Relaxed structures: SnPtS4

In a sheet of SnPtS4, every S atom was replaced by Se or Te. Each began in the structure of SnPtS4, and the atoms and the in-plane lattice relaxed within its symmetry.

A sheet of SnPtTe4, relaxed in PBE (GPAW):
6
Lattice="7.0564 0 0 0 4.0736 0 0 0 16.226" pbc="T T F"
Te 5.697 2.037 6.459
Te 2.52 0 6.625
Sn 0 0 8.113
Pt 3.528 2.037 8.113
Te 4.536 0 9.601
Te 1.36 2.037 9.767

A sheet of SnPtSe4, held on the lattice of SnPtS4, relaxed in PBE (GPAW):
6
Lattice="6.2843 0 0 0 3.6383 0 0 0 15.8071" pbc="T T F"
Se 5.112 1.819 6.322
Se 2.213 0 6.44
Sn 0 0 7.904
Pt 3.142 1.819 7.904
Se 4.071 0 9.367
Se 1.172 1.819 9.486
